Relaxed structures: Cd2Sn2PAs3

In Cd2Sn2PAs3, a fraction x of the Sn atoms was replaced by Pb. Every composition used one cell of 8 atoms with 2 of these sites, and the atoms and the lattice relaxed.

Cd2Sn2PAs3 (C2), relaxed in r2SCAN (VASP):
{"group": "C2", "cell": {"a": 13.353, "b": 6.104, "c": 6.074, "beta": 116.77}, "sites": [["As", "2a", 0, 0.7367, 0], ["As", "4c", 0.2497, 0.2393, 0.2516], ["Cd", "4c", 0.1206, 0.9991, 0.8602], ["P", "2b", 0, 0.2543, 0.5], ["Sn", "4c", 0.1242, 0.4877, 0.3772]]}

Cd2Sn2PAs3 (C2), relaxed in BEEF-vdW (VASP):
{"group": "C2", "cell": {"a": 13.591, "b": 6.223, "c": 6.186, "beta": 116.7}, "sites": [["As", "2a", 0, 0.7369, 0], ["As", "4c", 0.2496, 0.2384, 0.2509], ["Cd", "4c", 0.1201, 0.9997, 0.8578], ["P", "2b", 0, 0.2554, 0.5], ["Sn", "4c", 0.1241, 0.4873, 0.3772]]}

Cd2Sn2PAs3 (C2), relaxed in HSE06 (VASP):
{"group": "C2", "cell": {"a": 13.339, "b": 6.103, "c": 6.074, "beta": 116.8}, "sites": [["As", "2a", 0, 0.7352, 0], ["As", "4c", 0.2497, 0.2396, 0.2535], ["Cd", "4c", 0.121, 0.9989, 0.8612], ["P", "2b", 0, 0.2553, 0.5], ["Sn", "4c", 0.124, 0.4878, 0.3773]]}

Cd2Sn2PAs3 (C2), relaxed in WC (SIESTA):
{"group": "C2", "cell": {"a": 13.388, "b": 6.096, "c": 6.061, "beta": 116.56}, "sites": [["As", "2a", 0, 0.7421, 0], ["As", "4c", 0.2497, 0.2382, 0.2456], ["Cd", "4c", 0.1199, 0.9998, 0.8578], ["P", "2b", 0, 0.25, 0.5], ["Sn", "4c", 0.1245, 0.4875, 0.3768]]}

Cd2SnPbPAs3 (P1), relaxed in r2SCAN (VASP):
8
Lattice="6.7687 -3.0702 0.0322 6.7714 3.0763 0.0291 -2.7545 -0.004 5.4556" pbc="T T T"
Cd 11.518 0 0.82
As 2.744 1.421 1.364
Pb 7.424 -0.069 2.095
P 5.342 -1.549 2.781
Sn 3.375 -0.078 3.422
As 1.339 -1.557 4.156
Cd -0.746 -0.008 4.696
As 3.999 1.494 5.432

Cd2SnPbPAs3 (P1), relaxed in BEEF-vdW (VASP):
8
Lattice="6.8995 -3.1295 0.0413 6.903 3.1371 0.0375 -2.8013 -0.005 5.5578" pbc="T T T"
Cd 11.739 0.007 0.864
As 2.804 1.438 1.39
Pb 7.573 -0.072 2.144
P 5.447 -1.573 2.843
Sn 3.446 -0.085 3.492
As 1.37 -1.588 4.244
Cd -0.758 -0.005 4.771
As 4.08 1.525 5.538

Cd2SnPbPAs3 (P1), relaxed in HSE06 (VASP):
8
Lattice="6.7621 -3.063 0.0288 6.7666 3.0728 0.0212 -2.7567 -0.0087 5.4503" pbc="T T T"
Cd 11.511 0.001 0.801
As 2.731 1.428 1.373
Pb 7.411 -0.069 2.089
P 5.338 -1.537 2.771
Sn 3.369 -0.082 3.411
As 1.337 -1.557 4.136
Cd -0.747 -0.01 4.697
As 3.993 1.472 5.426

Cd2SnPbPAs3 (P1), relaxed in WC (SIESTA):
8
Lattice="6.7843 -3.0613 0.057 6.7884 3.0703 0.053 -2.7414 -0.0055 5.4366" pbc="T T T"
Cd 11.548 0.008 0.874
As 2.773 1.411 1.339
Pb 7.458 -0.068 2.116
P 5.369 -1.567 2.794
Sn 3.391 -0.079 3.431
As 8.128 1.51 4.238
Cd -0.736 -0.006 4.672
As 4.026 1.521 5.44

Cd2Pb2PAs3 (C2), relaxed in PBEsol (VASP):
{"group": "C2", "cell": {"a": 13.653, "b": 6.149, "c": 6.103, "beta": 116.21}, "sites": [["As", "2a", 0, 0.7525, 0], ["As", "4c", 0.25, 0.238, 0.2339], ["Cd", "4c", 0.1196, 0.9995, 0.8572], ["P", "2b", 0, 0.2399, 0.5], ["Pb", "4c", 0.125, 0.4878, 0.3765]]}

Cd2Pb2PAs3 (C2), relaxed in BEEF-vdW (VASP):
{"group": "C2", "cell": {"a": 14.0, "b": 6.315, "c": 6.266, "beta": 116.21}, "sites": [["As", "2a", 0, 0.7507, 0], ["As", "4c", 0.2499, 0.2374, 0.2356], ["Cd", "4c", 0.1192, 0.9999, 0.8551], ["P", "2b", 0, 0.2427, 0.5], ["Pb", "4c", 0.125, 0.4875, 0.3764]]}

Cd2Pb2PAs3 (C2), relaxed in HSE06 (VASP):
{"group": "C2", "cell": {"a": 13.683, "b": 6.183, "c": 6.145, "beta": 116.39}, "sites": [["As", "2a", 0, 0.7468, 0], ["As", "4c", 0.25, 0.2391, 0.2406], ["Cd", "4c", 0.1203, 0.9993, 0.8597], ["P", "2b", 0, 0.2439, 0.5], ["Pb", "4c", 0.1247, 0.4879, 0.3769]]}

Cd2Pb2PAs3 (C2), relaxed in WC (SIESTA):
{"group": "C2", "cell": {"a": 13.746, "b": 6.172, "c": 6.123, "beta": 116.1}, "sites": [["As", "2a", 0, 0.7549, 0], ["As", "4c", 0.2499, 0.7373, 0.7685], ["Cd", "4c", 0.1193, 0.9998, 0.8559], ["P", "2b", 0, 0.2384, 0.5], ["Pb", "4c", 0.1252, 0.4878, 0.3759]]}
